Relaxed structures: VNi2

A uniaxial stress strained VNi2 along [001]. Positive strain is tensile. The atoms and the rest of the lattice relaxed, so that the only stress is the imposed one.

VNi2 (Immm), relaxed in vdW-DF3-opt2 (Quantum ESPRESSO):
{"group": "Immm", "cell": {"a": 2.507, "b": 3.536, "c": 7.537}, "sites": [["Ni", "4i", 0, 0, 0.3322], ["V", "2a", 0, 0, 0]]}

VNi2 (Immm), +1% uniaxial strain along [001], relaxed in r2SCAN (our DFT code):
{"group": "Immm", "cell": {"a": 2.508, "b": 3.503, "c": 7.612}, "sites": [["Ni", "4i", 0, 0, 0.3323], ["V", "2a", 0, 0, 0]]}

VNi2 (Immm), +1% uniaxial strain along [001], relaxed in PBEsol (our DFT code):
{"group": "Immm", "cell": {"a": 2.499, "b": 3.494, "c": 7.582}, "sites": [["Ni", "4i", 0, 0, 0.3326], ["V", "2a", 0, 0, 0]]}

VNi2 (Immm), +1% uniaxial strain along [001], relaxed in vdW-DF3-opt2 (Quantum ESPRESSO):
{"group": "Immm", "cell": {"a": 2.511, "b": 3.51, "c": 7.613}, "sites": [["Ni", "4i", 0, 0, 0.3326], ["V", "2a", 0, 0, 0]]}

VNi2 (Immm), +1% uniaxial strain along [001], relaxed in r2SCAN+rVV10 (our DFT code):
{"group": "Immm", "cell": {"a": 2.499, "b": 3.495, "c": 7.588}, "sites": [["Ni", "4i", 0, 0, 0.3322], ["V", "2a", 0, 0, 0]]}

VNi2 (Immm), +1% uniaxial strain along [001], relaxed in HSE06 (our DFT code):
{"group": "Immm", "cell": {"a": 2.488, "b": 3.507, "c": 7.595}, "sites": [["Ni", "4i", 0, 0, 0.3328], ["V", "2a", 0, 0, 0]]}

VNi2 (Immm), +2% uniaxial strain along [001], relaxed in r2SCAN (our DFT code):
{"group": "Immm", "cell": {"a": 2.514, "b": 3.475, "c": 7.688}, "sites": [["Ni", "4i", 0, 0, 0.3328], ["V", "2a", 0, 0, 0]]}

VNi2 (Immm), +2% uniaxial strain along [001], relaxed in PBEsol (our DFT code):
{"group": "Immm", "cell": {"a": 2.504, "b": 3.468, "c": 7.657}, "sites": [["Ni", "4i", 0, 0, 0.333], ["V", "2a", 0, 0, 0]]}

VNi2 (Immm), +2% uniaxial strain along [001], relaxed in vdW-DF3-opt2 (Quantum ESPRESSO):
{"group": "Immm", "cell": {"a": 2.515, "b": 3.485, "c": 7.688}, "sites": [["Ni", "4i", 0, 0, 0.333], ["V", "2a", 0, 0, 0]]}

VNi2 (Immm), +2% uniaxial strain along [001], relaxed in r2SCAN+rVV10 (our DFT code):
{"group": "Immm", "cell": {"a": 2.504, "b": 3.467, "c": 7.664}, "sites": [["Ni", "4i", 0, 0, 0.3327], ["V", "2a", 0, 0, 0]]}

VNi2 (Immm), +2% uniaxial strain along [001], relaxed in HSE06 (our DFT code):
{"group": "Immm", "cell": {"a": 2.49, "b": 3.483, "c": 7.671}, "sites": [["Ni", "4i", 0, 0, 0.3333], ["V", "2a", 0, 0, 0]]}

VNi2 (Immm), +3% uniaxial strain along [001], relaxed in r2SCAN (our DFT code):
{"group": "Immm", "cell": {"a": 2.519, "b": 3.448, "c": 7.763}, "sites": [["Ni", "4i", 0, 0, 0.3332], ["V", "2a", 0, 0, 0]]}

VNi2 (Immm), +3% uniaxial strain along [001], relaxed in PBEsol (our DFT code):
{"group": "Immm", "cell": {"a": 2.508, "b": 3.443, "c": 7.732}, "sites": [["Ni", "4i", 0, 0, 0.3334], ["V", "2a", 0, 0, 0]]}

VNi2 (Immm), +3% uniaxial strain along [001], relaxed in LDA (VASP):
{"group": "Immm", "cell": {"a": 2.477, "b": 3.421, "c": 7.647}, "sites": [["Ni", "4i", 0, 0, 0.333], ["V", "2a", 0, 0, 0]]}

VNi2 (Immm), +3% uniaxial strain along [001], relaxed in vdW-DF3-opt2 (Quantum ESPRESSO):
{"group": "Immm", "cell": {"a": 2.519, "b": 3.459, "c": 7.764}, "sites": [["Ni", "4i", 0, 0, 0.3334], ["V", "2a", 0, 0, 0]]}

VNi2 (Immm), +3% uniaxial strain along [001], relaxed in r2SCAN+rVV10 (our DFT code):
{"group": "Immm", "cell": {"a": 2.51, "b": 3.44, "c": 7.739}, "sites": [["Ni", "4i", 0, 0, 0.3331], ["V", "2a", 0, 0, 0]]}

VNi2 (Immm), +3% uniaxial strain along [001], relaxed in HSE06 (our DFT code):
{"group": "Immm", "cell": {"a": 2.493, "b": 3.459, "c": 7.746}, "sites": [["Ni", "4i", 0, 0, 0.3338], ["V", "2a", 0, 0, 0]]}

VNi2 (Immm), +3% uniaxial strain along [001], relaxed in HSE12s (our DFT code):
{"group": "Immm", "cell": {"a": 2.471, "b": 3.467, "c": 7.703}, "sites": [["Ni", "4i", 0, 0, 0.3333], ["V", "2a", 0, 0, 0]]}

VNi2 (Immm), +3% uniaxial strain along [001], other dimensions held, relaxed in r2SCAN (our DFT code):
{"group": "Immm", "cell": {"a": 2.503, "b": 3.531, "c": 7.763}, "sites": [["Ni", "4i", 0, 0, 0.3327], ["V", "2a", 0, 0, 0]]}

VNi2 (Immm), +3% uniaxial strain along [001], other dimensions held, relaxed in PBEsol (our DFT code):
{"group": "Immm", "cell": {"a": 2.495, "b": 3.52, "c": 7.732}, "sites": [["Ni", "4i", 0, 0, 0.3329], ["V", "2a", 0, 0, 0]]}

VNi2 (Immm), +3% uniaxial strain along [001], other dimensions held, relaxed in vdW-DF3-opt2 (Quantum ESPRESSO):
{"group": "Immm", "cell": {"a": 2.507, "b": 3.536, "c": 7.764}, "sites": [["Ni", "4i", 0, 0, 0.333], ["V", "2a", 0, 0, 0]]}

VNi2 (Immm), +3% uniaxial strain along [001], other dimensions held, relaxed in r2SCAN+rVV10 (our DFT code):
{"group": "Immm", "cell": {"a": 2.493, "b": 3.523, "c": 7.739}, "sites": [["Ni", "4i", 0, 0, 0.3326], ["V", "2a", 0, 0, 0]]}

VNi2 (Immm), +3% uniaxial strain along [001], other dimensions held, relaxed in HSE06 (our DFT code):
{"group": "Immm", "cell": {"a": 2.486, "b": 3.532, "c": 7.746}, "sites": [["Ni", "4i", 0, 0, 0.3334], ["V", "2a", 0, 0, 0]]}
